Crystal record: Cd3Zn2S2Te3 (R3m)

The starting structure is that of CdTe (F-43m), with 2/5 of the Te replaced by S and 2/5 of the Cd replaced by Zn in one ordered arrangement.

Method
The geometry is from HSE06 (our DFT code, 420 eV cutoff) under symmetry constraints. Single-point runs followed with r2SCAN+D3(BJ)+SOC (our DFT code). Values from r2SCAN (our DFT code) follow a separate relaxation.

Computing times, on virtual CPUs of a shared AMD EPYC server
Method | k-points | One run
HSE06 (our DFT code) | 6×6×6 | 89 s on 12 CPUs
HSE06 (VASP) | 4×4×4 | not given
r2SCAN (our DFT code) | 6×6×6 | 2.1 min on 1 CPU
r2SCAN+D3(BJ)+SOC (our DFT code) | 6×6×6 | 2.7 min on 2 CPUs
HSE12s (VASP) | 4×4×4 | not given
One run is the wall time to compute the 10-atom cell from scratch, at fixed geometry with those k-points, plus any analysis of its bands, orbitals and charges, which differs between methods. Semilocal runs correct the energies, forces and stresses of HSE06 (VASP) and HSE12s (VASP) for a coarse k-mesh, and a single run's time leaves them out.

The formation energy's elemental references include the S8 molecule.

Structure
The crystal is trigonal (R3m). Its primitive cell in POSCAR format:
Cd3Zn2S2Te3
1.0
-4.3222 0 0
-2.1611 -3.7432 0
-2.1611 1.2477 17.7844
S Zn Cd Te
2 2 3 3
Direct
0.7144 0.1428 0.4283
0.4908 0.7546 0.2638
0.9923 0.0038 0.0115
0.4034 0.7983 0.3949
0.8029 0.5986 0.7957
0.6195 0.1902 0.5707
0.1856 0.4072 0.2215
0.0914 0.9543 0.8629
0.9078 0.5461 0.6383
0.2918 0.3541 0.0623

Properties
Property | Method and value
Band gap (eV) | HSE06 gives 0.80, r2SCAN gives 0.37, r2SCAN+D3(BJ)+SOC gives 0.11
Formation energy (eV/atom) | HSE06 gives −0.628, r2SCAN gives −0.612
Volume per atom (Å³) | HSE06 gives 28.77, r2SCAN gives 28.53
Harmonic-mean electron mass (m_e) | r2SCAN gives 0.117

In HSE06 the gap is direct; the valence edge is mainly Te p; the conduction edge is mainly Zn s, S s and Cd s. PBEsol in our DFT code disagrees on the formation energy, giving −0.442 eV/atom.

Stability
At 0 K, PBEsol in our DFT code finds no imaginary vibration at the zone centre.